Relaxed structures: Nb3MoCo2

Films of Nb3MoCo2 with (110) faces were cut to different thicknesses. Each has the bulk's composition, and bare surfaces. Indices refer to the conventional cell of the ordered crystal (Fmm2). On the tetragonal axes of the simpler crystal in which Nb and Mo aren't told apart, (110) is of the type {112}. The in-plane lattice was held at the bulk's, and all atoms relaxed.

The (110) surface of Nb3MoCo2 (Fmm2), 4.2 Å film, relaxed in PBEsol (GPAW):
12
Lattice="4.9138 0 0 0 8.4606 0 0 0 16.4698" pbc="T T F"
Nb 2.247 8.416 6.776
Co 3.916 6.616 6.988
Nb 1.321 5.592 7.105
Co 3.62 1.915 7.347
Mo 1.265 2.822 7.502
Nb 3.68 4.251 8.168
Nb 4.872 0.021 8.302
Mo 2.373 7.052 8.967
Co 0.019 6.145 9.123
Nb 2.317 1.362 9.365
Co 4.636 2.385 9.482
Nb 1.391 4.186 9.694

The (110) surface of Nb3MoCo2 (Fmm2), 6.4 Å film, relaxed in PBEsol (GPAW):
18
Lattice="4.9138 0 0 0 8.4606 0 0 0 18.5883" pbc="T T F"
Nb 2.424 8.447 6.733
Co 3.729 2.09 7.152
Nb 1.168 5.549 7.242
Co 3.593 6.392 7.19
Mo 1.257 2.895 7.369
Nb 0.048 8.458 7.901
Nb 3.6 4.23 8.483
Nb 2.426 1.399 9.294
Co 4.882 2.168 9.294
Co 4.882 6.297 9.294
Mo 2.426 7.078 9.294
Nb 1.251 4.23 10.105
Nb 4.803 8.458 10.688
Mo 3.594 2.895 11.219
Nb 3.683 5.549 11.346
Co 1.122 2.09 11.436
Co 1.258 6.392 11.398
Nb 2.427 8.447 11.855

The (110) surface of Nb3MoCo2 (Fmm2), 8.5 Å film, relaxed in PBEsol (GPAW):
24
Lattice="4.9138 0 0 0 8.4606 0 0 0 20.7069" pbc="T T F"
Nb 2.431 8.431 6.736
Co 3.719 2.063 7.186
Nb 1.165 5.585 7.192
Co 3.619 6.407 7.153
Mo 1.261 2.91 7.393
Nb 0.064 0.002 7.933
Nb 3.606 4.233 8.446
Nb 2.436 1.344 9.325
Co 4.858 2.129 9.335
Co 4.89 6.333 9.27
Mo 2.439 7.103 9.277
Nb 1.239 4.223 9.919
Nb 4.825 8.454 10.788
Co 1.174 2.102 11.437
Mo 3.625 2.872 11.429
Nb 3.628 5.574 11.382
Co 1.206 6.36 11.371
Nb 2.458 0.003 12.261
Nb 1.086 4.233 12.774
Mo 4.803 7.141 13.314
Nb 4.898 1.354 13.515
Co 2.344 6.293 13.521
Co 2.445 2.177 13.554
Nb 3.632 4.2 13.971
